Crystal record: CoAgAl2 (P4mm)

This crystal was derived from CoCuAl2 (P4mm; itself made from Al by substitution) by replacing Cu by Ag.

PBEsol: plane-wave DFT (VASP), gave the structure
MACE-MPA-0: machine-learned potential, relaxed for itself
r2SCAN: meta-GGA DFT (VASP), at the PBEsol geometry
LDA: all-electron DFT (FLEUR), at the PBEsol geometry

Computing times, on virtual CPUs of a shared server
Method | k-points | One run
PBEsol (VASP) | 13×13×8 | not given
LDA (FLEUR) | 13×13×8 | 16 min on 2 CPUs
r2SCAN (VASP) | 13×13×8 | not given
MACE-MPA-0 | n/a | under 1 s on 1 CPU
One run is the wall time to compute the 4-atom cell from scratch, at fixed geometry with those k-points, plus any analysis of its bands, orbitals and charges, which differs between methods.

The density of states is a broadened average over interpolated bands, and can be 20% or more from the value at the Fermi level itself. The Fermi velocity is from interpolated bands, which at times puts it 10 to 20% too low. Bulk CoAgAl2 was computed with parallel spins. At its relaxed geometry under PBEsol, the lower of two antiparallel starts ends within 15 meV per magnetic atom, so the true order is left open.

Formation energy (eV/atom): PBEsol gives −0.133, MACE-MPA-0 gives −0.119
Spin moment per atom (μB): PBEsol gives 0.17, r2SCAN gives 0.25, LDA gives 0.14
Volume per atom (Å³): PBEsol gives 14.06, MACE-MPA-0 gives 14.43
Density of states at E_F (states/eV per atom): PBEsol gives 0.45, r2SCAN gives 0.34, LDA gives 0.56
Mean Fermi velocity (10⁵ m/s): PBEsol gives 4.4, r2SCAN gives 5.3, LDA gives 3.7

It has no band gap in PBEsol, and the states at the Fermi level are mainly Co d. The force field EAM has no result, as it relaxes the parent to another structure.

At 0 K, MACE-MPA-0 finds almost no stiffness against one strain.

The crystal is tetragonal (P4mm). Its primitive cell in JSON:
{"lattice_angstrom": [[3.1902, 0.0, 0.0], [0.0, 3.1902, 0.0], [0.0, 0.0, 5.5251]], "species": ["Al", "Al", "Co", "Ag"], "fractional": [[0.0, 0.0, 0.0384], [0.5, 0.5, 0.7492], [0.5, 0.5, 0.2041], [0.0, 0.0, 0.5083]]}